Trigonal Rh3Sn4 from first principles

The starting structure is a calculated one from the Alexandria database (agm002309390).

Structure relaxed by r2SCAN in our DFT code. Also run on that structure: the hybrid HSE06 (our DFT code). Relaxed separately: PBEsol (our DFT code) and the machine-learned potential SevenNet-l3i5.

Computing times, on virtual CPUs of a shared AMD EPYC server
Method | k-points | One run
r2SCAN (our DFT code) | 10×10×10 | 1.9 min on 1 CPU
r2SCAN (VASP) | 10×10×10 | not given
PBEsol (our DFT code) | 10×10×10 | 72 s on 1 CPU
r2SCAN (our DFT code, second run) | 10×10×10 | 70 s on 1 CPU
HSE06 (our DFT code) | 10×10×10 | 51 s on 16 CPUs
SevenNet-l3i5 | n/a | under 1 s on 1 CPU
One run is the wall time to compute the 7-atom cell from scratch, at fixed geometry with those k-points, plus any analysis of its bands, orbitals and charges, which differs between methods.

HSE06 tends to make a metal's bands too wide and its moments too large, so a GGA is often nearer to measurement. The density of states is a broadened average over interpolated bands, and can be 20% or more from the value at the Fermi level itself.

Property | r2SCAN | HSE06 | PBEsol | SevenNet-l3i5
Formation energy (eV/atom) | −0.399 | n/a | −0.416 | −0.414
Volume per atom (Å³) | 20.08 | n/a | 19.78 | 20.64
Bulk modulus (GPa) | n/a | n/a | 132 | 112
Density of states at E_F (states/eV per atom) | 0.41 | 0.34 | 0.44 | n/a
Shear modulus (GPa) | n/a | n/a | 43 | 22
Debye temperature from elasticity (K) | n/a | n/a | 265 | 191
Highest phonon at Γ (cm⁻¹) | n/a | n/a | 202 | 173

It has no band gap in r2SCAN, and the states at the Fermi level are mainly Rh d and Sn p. It has none in HSE06 either.

At 0 K, PBEsol finds no imaginary vibration at the zone centre.

The crystal is trigonal (R-3m). Its primitive cell in JSON:
{"lattice_angstrom": [[2.0542, 3.558, 0.0], [-2.0542, 3.558, 0.0], [0.0, -2.372, 9.6139]], "species": ["Rh", "Rh", "Rh", "Sn", "Sn", "Sn", "Sn"], "fractional": [[0.0, 0.0, 0.0], [0.0969, 0.0969, 0.2906], [0.9031, 0.9031, 0.7094], [0.1983, 0.1983, 0.595], [0.8017, 0.8017, 0.405], [0.3791, 0.3791, 0.1373], [0.6209, 0.6209, 0.8627]]}